Relaxed structures: Cu2GeSe3

Films of Cu2GeSe3 with (100) faces were cut to different thicknesses. Each has the bulk's composition, and bare surfaces. Indices refer to the conventional cell of the ordered crystal (Cmc21). The in-plane lattice was held at the bulk's, and all atoms relaxed.

The (100) surface of Cu2GeSe3 (Cmc21), 5.8 Å film, relaxed in HSE06:
12
Lattice="6.5077 0 0 0 6.8408 0 0 0 16.975" pbc="T T F"
Se 0.866 2.149 6.447
Se 4.12 4.692 6.447
Cu 3.106 2.616 7.023
Cu 6.36 4.224 7.023
Se 4.291 1.113 8.488
Ge 0.278 1.197 8.488
Ge 3.532 5.644 8.488
Se 1.037 5.727 8.488
Cu 3.106 2.616 9.952
Cu 6.36 4.224 9.952
Se 0.866 2.149 10.528
Se 4.12 4.692 10.528

The (100) surface of Cu2GeSe3 (Cmc21), 5.8 Å film, relaxed in PBEsol:
12
Lattice="6.4531 0 0 0 6.7431 0 0 0 16.975" pbc="T T F"
Se 0.893 2.155 6.424
Se 4.12 4.588 6.424
Cu 3.068 2.608 7.079
Cu 6.295 4.135 7.079
Se 4.217 1.135 8.488
Ge 0.268 1.21 8.488
Ge 3.495 5.533 8.488
Se 0.991 5.608 8.488
Cu 3.068 2.608 9.896
Cu 6.295 4.135 9.896
Se 0.893 2.155 10.551
Se 4.12 4.588 10.551

The (100) surface of Cu2GeSe3 (Cmc21), 5.8 Å film, relaxed in r2SCAN:
12
Lattice="6.4972 0 0 0 6.7907 0 0 0 16.975" pbc="T T F"
Se 0.89 2.16 6.438
Se 4.138 4.631 6.438
Cu 3.093 2.614 7.064
Cu 6.342 4.176 7.064
Se 4.259 1.133 8.488
Ge 0.269 1.201 8.488
Ge 3.518 5.59 8.488
Se 1.01 5.658 8.488
Cu 3.093 2.614 9.911
Cu 6.342 4.176 9.911
Se 0.89 2.16 10.537
Se 4.138 4.631 10.537

The (100) surface of Cu2GeSe3 (Cmc21), 11.7 Å film, relaxed in HSE06:
24
Lattice="6.5077 0 0 0 6.8408 0 0 0 22.8032" pbc="T T F"
Se 0.83 2.164 6.422
Se 4.083 4.677 6.422
Cu 3.055 2.627 7.043
Cu 6.309 4.214 7.043
Ge 0.222 1.19 8.44
Ge 3.476 5.651 8.44
Se 4.243 1.116 8.479
Se 0.989 5.725 8.479
Se 0.874 2.253 10.422
Cu 3.29 2.306 10.393
Cu 0.036 4.535 10.393
Se 4.128 4.587 10.422
Cu 0.036 1.114 12.41
Se 4.128 1.167 12.381
Se 0.874 5.674 12.381
Cu 3.29 5.727 12.41
Se 0.989 2.305 14.324
Se 4.243 4.536 14.324
Ge 3.476 2.23 14.364
Ge 0.222 4.61 14.364
Cu 6.309 0.794 15.76
Cu 3.055 6.047 15.76
Se 4.083 1.257 16.381
Se 0.83 5.584 16.381

The (100) surface of Cu2GeSe3 (Cmc21), 11.7 Å film, relaxed in PBEsol:
24
Lattice="6.4531 0 0 0 6.7431 0 0 0 22.8032" pbc="T T F"
Se 0.853 2.158 6.468
Se 4.079 4.585 6.468
Cu 3 2.647 7.162
Cu 6.227 4.096 7.162
Se 4.17 1.145 8.502
Ge 0.213 1.198 8.512
Ge 3.439 5.545 8.512
Se 0.944 5.598 8.502
Cu 3.268 2.261 10.389
Cu 0.042 4.482 10.389
Se 0.905 2.27 10.514
Se 4.131 4.473 10.514
Se 4.131 1.102 12.29
Se 0.905 5.641 12.29
Cu 0.042 1.111 12.414
Cu 3.268 5.632 12.414
Se 0.944 2.227 14.301
Ge 3.439 2.173 14.291
Se 4.17 4.516 14.301
Ge 0.213 4.57 14.291
Cu 6.227 0.725 15.641
Cu 3 6.018 15.641
Se 4.079 1.213 16.335
Se 0.853 5.53 16.335

The (100) surface of Cu2GeSe3 (Cmc21), 11.7 Å film, relaxed in r2SCAN:
24
Lattice="6.4972 0 0 0 6.7907 0 0 0 22.8032" pbc="T T F"
Se 0.853 2.172 6.444
Se 4.101 4.618 6.444
Cu 3.037 2.633 7.108
Cu 6.286 4.157 7.108
Se 4.209 1.139 8.491
Ge 0.212 1.194 8.47
Ge 3.461 5.596 8.47
Se 0.96 5.652 8.491
Cu 3.287 2.281 10.398
Cu 0.038 4.51 10.398
Se 0.896 2.265 10.467
Se 4.145 4.526 10.467
Se 4.145 1.131 12.337
Se 0.896 5.66 12.337
Cu 0.038 1.114 12.405
Cu 3.287 5.676 12.405
Ge 3.461 2.201 14.333
Se 0.96 2.256 14.312
Se 4.209 4.535 14.312
Ge 0.212 4.59 14.333
Cu 6.286 0.762 15.695
Cu 3.037 6.029 15.695
Se 4.101 1.223 16.359
Se 0.853 5.568 16.359

The (100) surface of Cu2GeSe3 (Cmc21), 17.5 Å film, relaxed in HSE06:
36
Lattice="6.5077 0 0 0 6.8408 0 0 0 28.6314" pbc="T T F"
Se 0.82 2.166 6.383
Se 4.074 4.675 6.383
Cu 3.046 2.624 7.006
Cu 6.3 4.217 7.006
Se 4.234 1.114 8.443
Ge 0.212 1.192 8.401
Ge 3.466 5.649 8.401
Se 0.98 5.727 8.443
Se 0.864 2.255 10.384
Cu 3.279 2.305 10.353
Cu 0.026 4.536 10.353
Se 4.118 4.585 10.384
Cu 0.018 1.116 12.368
Se 4.106 1.171 12.351
Se 0.852 5.67 12.351
Cu 3.272 5.725 12.368
Ge 3.433 2.245 14.316
Se 0.949 2.284 14.316
Ge 0.179 4.595 14.316
Se 4.203 4.557 14.316
Cu 0.018 1.116 16.263
Se 4.106 1.171 16.28
Se 0.852 5.67 16.28
Cu 3.272 5.725 16.263
Se 0.864 2.255 18.247
Se 4.118 4.585 18.247
Cu 3.279 2.305 18.279
Cu 0.026 4.536 18.279
Se 4.234 1.114 20.189
Ge 0.212 1.192 20.23
Ge 3.466 5.649 20.23
Se 0.98 5.727 20.189
Cu 3.046 2.624 21.626
Cu 6.3 4.217 21.626
Se 0.82 2.166 22.248
Se 4.074 4.675 22.248

The (100) surface of Cu2GeSe3 (Cmc21), 17.5 Å film, relaxed in PBEsol:
36
Lattice="6.4531 0 0 0 6.7431 0 0 0 28.6314" pbc="T T F"
Se 0.847 2.166 6.46
Se 4.074 4.578 6.46
Cu 3 2.635 7.158
Cu 6.227 4.109 7.158
Se 4.161 1.142 8.515
Ge 0.205 1.202 8.501
Ge 3.432 5.541 8.501
Se 0.935 5.601 8.515
Cu 3.26 2.258 10.401
Cu 0.033 4.485 10.401
Se 0.894 2.271 10.505
Se 4.121 4.472 10.505
Se 4.094 1.117 12.329
Se 0.868 5.626 12.329
Cu 0.014 1.104 12.382
Cu 3.24 5.639 12.382
Se 0.888 2.181 14.316
Ge 3.386 2.207 14.316
Ge 0.159 4.536 14.316
Se 4.115 4.562 14.316
Cu 0.014 1.104 16.25
Cu 3.24 5.639 16.25
Se 4.094 1.117 16.303
Se 0.868 5.626 16.303
Se 0.894 2.271 18.126
Se 4.121 4.472 18.126
Cu 3.26 2.258 18.23
Cu 0.033 4.485 18.23
Se 4.161 1.142 20.117
Ge 0.205 1.202 20.13
Ge 3.432 5.541 20.13
Se 0.935 5.601 20.117
Cu 3 2.635 21.473
Cu 6.227 4.109 21.473
Se 0.847 2.166 22.172
Se 4.074 4.578 22.172

The (100) surface of Cu2GeSe3 (Cmc21), 17.5 Å film, relaxed in r2SCAN:
36
Lattice="6.4972 0 0 0 6.7907 0 0 0 28.6314" pbc="T T F"
Se 0.845 2.174 6.422
Se 4.093 4.617 6.422
Cu 3.03 2.631 7.089
Cu 6.279 4.16 7.089
Ge 0.204 1.196 8.448
Ge 3.452 5.595 8.448
Se 4.199 1.139 8.478
Se 0.951 5.652 8.478
Se 0.886 2.266 10.445
Cu 3.278 2.279 10.382
Cu 0.03 4.512 10.382
Se 4.135 4.525 10.445
Se 4.117 1.139 12.339
Se 0.869 5.652 12.339
Cu 0.018 1.113 12.37
Cu 3.266 5.678 12.37
Se 0.912 2.223 14.316
Ge 3.412 2.224 14.316
Ge 0.164 4.567 14.316
Se 4.161 4.568 14.316
Cu 0.018 1.113 16.261
Se 4.117 1.139 16.293
Se 0.869 5.652 16.293
Cu 3.266 5.678 16.261
Se 0.886 2.266 18.186
Cu 3.278 2.279 18.249
Cu 0.03 4.512 18.249
Se 4.135 4.525 18.186
Se 4.199 1.139 20.154
Ge 0.204 1.196 20.184
Ge 3.452 5.595 20.184
Se 0.951 5.652 20.154
Cu 3.03 2.631 21.543
Cu 6.279 4.16 21.543
Se 0.845 2.174 22.21
Se 4.093 4.617 22.21
